Relaxed structures: GeO2

The amount of Ni in GeO2 was varied, by putting it in place of one Ge atom in cells of 27 and 18 atoms. In each cell the atoms and the lattice relaxed.

Ni substituting for Ge in GeO2 (P3121), 11.1% Ni, spin-polarized, relaxed in HSE06:
27
Lattice="5.0761 0.0198 5.699 -2.5375 4.4154 5.7135 -2.5375 -4.3757 5.6835" pbc="T T T"
Ge -1.153 2.009 3.803
O 0.477 1.768 4.357
O 0.475 -1.733 5.145
O -2.069 2.639 5.145
Ge -1.161 -1.957 5.693
O -1.756 -0.416 6.239
O 3.322 -0.445 6.239
O -1.276 -3.028 7.085
O 1.306 1.325 7.06
Ge -2.756 0.029 7.6
Ge 2.329 0.026 7.595
O 1.304 -1.274 8.131
O -1.282 3.087 8.12
O 0.765 -3.91 8.989
O -1.767 0.481 8.966
O 3.324 0.491 8.95
Ge 1.389 -2.363 9.491
Ge -1.168 2.019 9.517
O 3.027 -2.586 10.043
O 0.465 1.792 10.059
O 0.488 -1.722 10.841
Ge -1.149 -1.962 11.381
Ge 1.378 2.431 11.402
O -1.784 -0.418 11.887
O 1.289 1.342 12.763
Ni -2.764 0.046 13.298
O 1.298 -1.254 13.828

Ni substituting for Ge in GeO2 (P3121), 11.1% Ni, spin-polarized, relaxed in PBEsol:
27
Lattice="5.0001 0.0262 5.6921 -2.4992 4.3489 5.7115 -2.5003 -4.2986 5.6724" pbc="T T T"
Ge -1.126 1.957 3.8
O 0.532 1.717 4.317
O 0.527 -1.661 5.174
O -1.978 2.636 5.178
Ge -1.134 -1.901 5.689
O 3.265 -0.354 6.185
O -1.742 -0.328 6.184
O -1.298 -2.905 7.138
O 1.229 1.358 7.102
Ge -2.739 0.037 7.591
Ge 2.27 0.033 7.586
O -1.304 2.977 8.048
O 1.228 -1.29 8.076
O 0.748 -3.918 9.012
O -1.752 0.405 9.004
O 3.273 0.416 8.982
Ge 1.381 -2.343 9.479
Ge -1.145 1.979 9.504
O 3.048 -2.569 9.988
O 0.516 1.736 10.011
O 0.546 -1.658 10.869
Ge -1.122 -1.89 11.369
Ge 1.366 2.427 11.388
O -1.758 -0.315 11.838
O 1.21 1.379 12.795
Ni -2.75 0.057 13.283
O 1.216 -1.26 13.763

Ni substituting for Ge in GeO2 (P3121), 11.1% Ni, spin-polarized, relaxed in r2SCAN:
27
Lattice="4.994 0.0223 5.6767 -2.4963 4.3438 5.6932 -2.497 -4.3003 5.6596" pbc="T T T"
Ge -1.124 1.956 3.788
O 0.52 1.721 4.314
O 0.52 -1.676 5.153
O -1.985 2.624 5.154
Ge -1.128 -1.901 5.674
O 3.258 -0.374 6.184
O -1.74 -0.346 6.18
O -1.295 -2.918 7.102
O 1.237 1.346 7.068
Ge -2.737 0.032 7.57
Ge 2.264 0.028 7.566
O -1.304 2.983 8.044
O 1.237 -1.288 8.069
O 3.263 0.428 8.947
O 0.753 -3.91 8.985
O -1.749 0.415 8.964
Ge 1.383 -2.347 9.455
Ge -1.139 1.97 9.477
O 3.036 -2.562 9.972
O 0.509 1.741 9.991
O 0.535 -1.675 10.83
Ge -1.119 -1.899 11.338
Ge 1.366 2.419 11.357
O -1.753 -0.337 11.809
O 1.218 1.36 12.744
Ni -2.746 0.049 13.247
O 1.227 -1.26 13.741

Ni substituting for Ge in GeO2 (P3121), 16.7% Ni, spin-polarized, relaxed in HSE06:
18
Lattice="5.0747 0 0 -2.5373 4.4004 0.0278 0 0.0744 11.4105" pbc="T T T"
O 0.763 3.959 0.509
O 1.246 1.335 1.389
Ni 2.314 0.012 1.902
O -1.292 3.09 2.443
O 3.3 0.467 3.322
Ge 3.915 2.01 3.837
O 0.482 1.818 4.373
O 3.016 2.693 5.169
Ge 1.384 2.449 5.722
O 0.788 3.985 6.28
O 1.307 1.35 7.075
Ge 2.331 0.05 7.607
O -1.23 3.149 8.167
O 3.326 0.515 8.962
Ge 3.922 2.05 9.52
O 0.479 1.806 10.073
O 3.019 2.681 10.869
Ge 1.378 2.49 11.405

Ni substituting for Ge in GeO2 (P3121), 16.7% Ni, spin-polarized, relaxed in PBEsol:
18
Lattice="4.9993 0 0 -2.4997 4.3268 0.0338 0 0.0889 11.3933" pbc="T T T"
O 0.753 3.974 0.482
O 1.19 1.384 1.455
Ni 2.261 0.015 1.899
O -1.31 2.973 2.376
O 3.253 0.382 3.35
Ge 3.866 1.966 3.825
O 0.532 1.757 4.335
O 3.031 2.683 5.203
Ge 1.37 2.442 5.717
O 0.765 4.008 6.228
O 1.228 1.388 7.12
Ge 2.268 0.059 7.596
O -1.272 3.058 8.105
O 3.264 0.437 8.997
Ge 3.87 2.003 9.508
O 0.531 1.762 10.022
O 3.032 2.689 10.89
Ge 1.366 2.48 11.4

Ni substituting for Ge in GeO2 (P3121), 16.7% Ni, spin-polarized, relaxed in r2SCAN:
18
Lattice="4.9946 0 0 -2.4973 4.3195 0.0296 0 0.078 11.3636" pbc="T T T"
O 0.749 3.959 0.477
O 1.189 1.378 1.439
Ni 2.251 0.013 1.894
O -1.308 2.968 2.379
O 3.246 0.386 3.341
Ge 3.866 1.955 3.813
O 0.522 1.754 4.331
O 3.019 2.667 5.173
Ge 1.372 2.431 5.698
O 0.766 3.98 6.221
O 1.241 1.371 7.085
Ge 2.268 0.052 7.576
O -1.256 3.052 8.096
O 3.263 0.444 8.96
Ge 3.87 1.992 9.483
O 0.522 1.757 10.008
O 3.02 2.669 10.85
Ge 1.368 2.468 11.368
